Computed properties of InPdCuSb (P3m1)

This crystal was modelled from InAuCuSb (P3m1; itself made from SnCu by substitution) by replacing Au by Pd.

How was it computed?
We optimised the atoms and lattice with plane-wave PBEsol, keeping the symmetry. For comparison we relaxed it with the machine-learned potential PET-OMAD-S.

Computing times, on virtual CPUs of a shared Intel Xeon (Granite Rapids) server
Method | k-points | One run
PBEsol | 9×9×7 | 48 s on 1 CPU
r2SCAN | 9×9×7 | 37 s on 1 CPU
PET-OMAD-S | n/a | under 1 s on 1 CPU
One run is the wall time to compute the 4-atom cell from scratch, at fixed geometry with those k-points, plus any analysis of its bands, orbitals and charges, which differs between methods.

PBEsol: This metal's shear constants change too much with the k-mesh or smearing to give. The plasma energy is the unscreened one, from the bands' slopes on the Fermi surface, which was sampled on a fine grid of its own, and not on the k-mesh. It is not the plasmon's energy, which is shifted by transitions between bands. Among metals that have been measured, Drude fits to optical data mostly come within 10% of such values for simple and noble metals. They are up to about 40% lower for transition metals and their compounds, and lower still for strongly correlated ones. The mean over directions is a root mean square. The resistivity is only the part that phonons cause in a perfect, ordered crystal, by the Boltzmann equation with harmonic phonons and no thermal expansion. In tests, half of 39 compounds measured 1.2 to 2 times PBEsol's, in part from their defects. A third measured more, carbides often several times as much, and a few somewhat less. The mean over directions is the inverse of the mean conductivity, and is near a polycrystal's value.

Where are the atoms?
data_InPdCuSb
_symmetry_space_group_name_H-M 'P3m1'
_symmetry_Int_Tables_number 156
_cell_length_a 4.071
_cell_length_b 4.071
_cell_length_c 5.306
_cell_angle_alpha 90
_cell_angle_beta 90
_cell_angle_gamma 120
loop_
_atom_site_label
_atom_site_fract_x
_atom_site_fract_y
_atom_site_fract_z
Cu1 0 0 0.4971
In1 0.6667 0.3333 0.744
Sb1 0.3333 0.6667 0.2576
Pd1 0 0 0.0014

What does the calculation predict?
Property | PBEsol | PET-OMAD-S
Formation energy (eV/atom) | −0.257 | −0.247
Volume per atom (Å³) | 19.04 | 19.06
Resistivity from phonons at 300 K (mean over directions), in μΩ cm | 11.27 | n/a
Drude plasma energy (mean over directions), in eV | 6.45 | n/a

It has no band gap in PBEsol.

What is known of its stability?
At 0 K, PBEsol finds no imaginary vibration in a supercell of 72 atoms.